Crystal record: WTa3Se4Te4 (P3m1)

WTa3Se4Te4 was modelled from WMo3Se4Te4 (P3m1; itself made from MoTe2 by substitution) by replacing Mo by Ta.

Structure relaxed by rVV10 in our DFT code. Also run on that structure: r2SCAN (VASP).

Computing times, on virtual CPUs of a shared Intel Xeon (Granite Rapids) server
Method | k-points | One run
rVV10 (our DFT code) | 10×10×1 | 1.9 min on 2 CPUs
r2SCAN (VASP) | 10×10×1 | not given
One run is the wall time to compute the 12-atom cell from scratch, at fixed geometry with those k-points, plus any analysis of its bands, orbitals and charges, which differs between methods.

The density of states is a broadened average over interpolated bands, and can be 20% or more from the value at the Fermi level itself. The orbitals' densities at the program's own Fermi level add up to more than the rVV10 density of states. Two such values in three are over 10% too low, and some by half. The geometry comes from the rVV10 functional, which tends to make lattice constants too large, by up to about 3%.

data_WTa3Se4Te4
_symmetry_space_group_name_H-M 'P3m1'
_symmetry_Int_Tables_number 156
_cell_length_a 3.572
_cell_length_b 3.572
_cell_length_c 27.316
_cell_angle_alpha 90
_cell_angle_beta 90
_cell_angle_gamma 120
loop_
_atom_site_label
_atom_site_fract_x
_atom_site_fract_y
_atom_site_fract_z
Se1 0.3333 0.6667 0.9447
Se2 0.6667 0.3333 0.1948
Se3 0.3333 0.6667 0.4281
Se4 0.3333 0.6667 0.3092
Ta1 0.6667 0.3333 0.8852
Ta2 0.3333 0.6667 0.6185
Ta3 0.3333 0.6667 0.1353
Te1 0.6667 0.3333 0.6884
Te2 0.3333 0.6667 0.8143
Te3 0.6667 0.3333 0.5485
Te4 0.6667 0.3333 0.0644
W1 0.6667 0.3333 0.3687

Property | Method and value
Formation energy (eV/atom) | rVV10 gives −0.369
Volume per atom (Å³) | rVV10 gives 25.16
Density of states within 0.4 eV of E_F (states/eV per atom) | rVV10 gives 0.60, r2SCAN gives 0.54

It has no band gap in rVV10, and the states at the Fermi level are mainly Ta d.